Relaxed structures: YAlSi

One point defect at a time was put into YAlSi: Si vacancy (next to 3 Al and 6 Y); O interstitial; B interstitial. The perfect cell has 27 atoms. Its lattice was held, and the atoms relaxed.

YAlSi (P31m), relaxed in r2SCAN:
{"group": "P31m", "cell": {"a": 7.006, "c": 4.126}, "sites": [["Al", "3c", 0, 0.7462, 0.5], ["Si", "1a", 0, 0, 0.0004], ["Si", "2b", "1/3", "2/3", 0.4998], ["Y", "3c", 0, 0.3904, 0.9999]]}

YAlSi (P31m), relaxed in PBEsol:
{"group": "P31m", "cell": {"a": 6.973, "c": 4.064}, "sites": [["Al", "3c", 0, 0.744, 0.5], ["Si", "1a", 0, 0, 0.0004], ["Si", "2b", "1/3", "2/3", 0.4998], ["Y", "3c", 0, 0.3907, 0]]}

A neutral Si vacancy (next to 3 Al and 6 Y) in YAlSi (P31m), 27-atom cell, relaxed in r2SCAN:
{"group": "R3", "cell": {"a": 12.134, "c": 12.377}, "sites": [["Al", "9b", 0.0784, 0.5798, 0.8326], ["Al", "9b", 0.0822, 0.8342, 0.8348], ["Al", "9b", 0.0826, 0.8328, 0.4995], ["Si", "3a", 0, 0, 0.4948], ["Si", "3a", 0, 0, 0.8379], ["Si", "9b", 0.0003, 0.6683, 0.6669], ["Si", "9b", 0.0014, 0.338, 0.1666], ["Y", "9b", 0.1999, 0.0703, 0.6668], ["Y", "9b", 0.201, 0.0703, 0.3271], ["Y", "9b", 0.202, 0.0718, 0.0059]]}

A neutral Si vacancy (next to 3 Al and 6 Y) in YAlSi (P31m), 27-atom cell, relaxed in PBEsol:
{"group": "R3", "cell": {"a": 12.077, "c": 12.192}, "sites": [["Al", "9b", 0.0805, 0.5796, 0.8326], ["Al", "9b", 0.0833, 0.8343, 0.4997], ["Al", "9b", 0.0836, 0.836, 0.8345], ["Si", "3a", 0, 0, 0.4955], ["Si", "3a", 0, 0, 0.8376], ["Si", "9b", 0.0001, 0.6674, 0.6668], ["Si", "9b", 0.0014, 0.3376, 0.1666], ["Y", "9b", 0.2001, 0.0707, 0.667], ["Y", "9b", 0.2004, 0.0696, 0.3275], ["Y", "9b", 0.2018, 0.0713, 0.0054]]}

A neutral O interstitial in YAlSi (P31m), 27-atom cell, relaxed in r2SCAN:
28
Lattice="3.5028 -6.067 4.1258 3.5028 6.067 4.1258 -7.0056 0 4.1258" pbc="T T T"
Si -0.026 -0.156 0.242
Al -0.826 1.527 2.087
Y 1.434 -2.43 4.109
Si 0.027 -0.065 4.13
Y -2.725 -0.029 4.109
Y 1.411 2.332 4.106
Al -0.864 -1.606 6.129
Al 1.825 -0.042 6.143
Al -0.853 1.504 6.143
Si 0.177 -4.085 6.19
Si 3.576 -2.051 6.17
Si -3.53 -1.945 6.19
Al -5.174 -0.007 6.213
Si -3.468 2.017 6.17
Si 3.5 1.979 6.207
Si 0.06 3.966 6.207
Al 2.628 4.442 6.254
Si -0.018 -0.142 8
Y -2.104 -3.755 8.217
Y 1.448 -2.399 8.24
Y -2.706 -0.001 8.24
Y 4.281 -0.036 8.278
Y 1.379 2.278 8.303
Y -2.076 3.634 8.278
Al -0.802 -1.499 10.306
Al 1.863 -0.158 10.333
O 0.822 1.314 10.334
Al -0.972 1.48 10.333

A neutral O interstitial in YAlSi (P31m), 27-atom cell, relaxed in PBEsol:
28
Lattice="3.4863 -6.0385 4.0639 3.4863 6.0385 4.0639 -6.9726 0 4.0639" pbc="T T T"
Si -0.019 -0.143 0.194
Al -0.826 1.527 2.05
Y 1.425 -2.42 4.047
Y -2.713 -0.031 4.047
Y 1.404 2.321 4.044
Si 0.026 -0.065 4.065
Al -0.865 -1.609 6.044
Si 0.162 -4.068 6.097
Si 3.554 -2.037 6.081
Si -3.509 -1.949 6.097
Al -5.142 -0.007 6.114
Al 1.825 -0.045 6.056
Al -0.856 1.503 6.056
Si -3.446 2.004 6.081
Si 3.481 1.964 6.112
Si 0.056 3.942 6.112
Al 2.615 4.419 6.151
Si -0.015 -0.135 7.923
Y -2.083 -3.718 8.103
Y 1.439 -2.395 8.115
Y -2.698 -0.006 8.115
Y 4.258 -0.041 8.157
Y 1.382 2.283 8.17
Y -2.069 3.612 8.157
Al -0.805 -1.505 10.154
Al 1.867 -0.163 10.178
O 0.825 1.319 10.181
Al -0.979 1.481 10.178

A neutral B interstitial in YAlSi (P31m), 27-atom cell, relaxed in r2SCAN:
28
Lattice="3.5028 -6.067 4.1258 3.5028 6.067 4.1258 -7.0056 0 4.1258" pbc="T T T"
Al -0.835 1.48 2.021
Y 1.406 -2.363 4.126
Y -2.75 -0.015 4.082
Y 1.406 2.334 4.126
Si -0.024 -0.015 4.217
Al 2.668 4.557 6.147
Si 0.07 -4.012 6.204
Si 3.572 -2.095 6.164
Si -3.476 -2.011 6.198
Al -0.883 -1.549 6.212
Al -5.233 -0.015 6.164
Al 1.832 -0.015 6.175
Al -0.883 1.519 6.212
Si -3.476 1.982 6.198
Si 3.572 2.066 6.164
Si 0.07 3.983 6.204
Y -2.091 -3.721 8.243
Y -2.091 3.692 8.243
Y 1.44 -2.449 8.264
Y -2.791 -0.015 8.282
Si -0.183 -0.015 8.285
B 1.7 -0.015 8.256
Y 4.172 -0.015 8.262
Y 1.44 2.42 8.264
Al -0.896 -1.597 10.335
Al 1.864 -0.015 10.337
Al -0.896 1.568 10.335
Si -0.021 -0.015 12.258

A neutral B interstitial in YAlSi (P31m), 27-atom cell, relaxed in PBEsol:
28
Lattice="3.4863 -6.0385 4.0639 3.4863 6.0385 4.0639 -6.9726 0 4.0639" pbc="T T T"
Y -2.73 -0.015 4.028
Y 1.392 -2.365 4.063
Si -0.01 -0.015 4.123
Y 1.392 2.335 4.063
Al 2.64 -4.543 6.06
Si 0.06 -4 6.111
Si 3.544 -2.075 6.071
Si -3.464 -2.003 6.106
Al -0.881 -1.554 6.114
Al -5.195 -0.015 6.075
Al 1.84 -0.015 6.054
Al -0.881 1.525 6.114
Si -3.464 1.974 6.106
Si 3.544 2.045 6.071
Si 0.06 3.971 6.111
Al 2.64 4.514 6.06
Y -2.085 -3.697 8.12
Y 1.429 -2.435 8.141
Y -2.769 -0.015 8.15
B 1.715 -0.015 8.133
Y 4.162 -0.015 8.137
Y 1.429 2.406 8.141
Y -2.085 3.668 8.12
Si -0.17 -0.015 8.16
Al -0.895 -1.596 10.18
Al 1.868 -0.015 10.211
Al -0.895 1.566 10.18
Si -0.012 -0.015 12.101
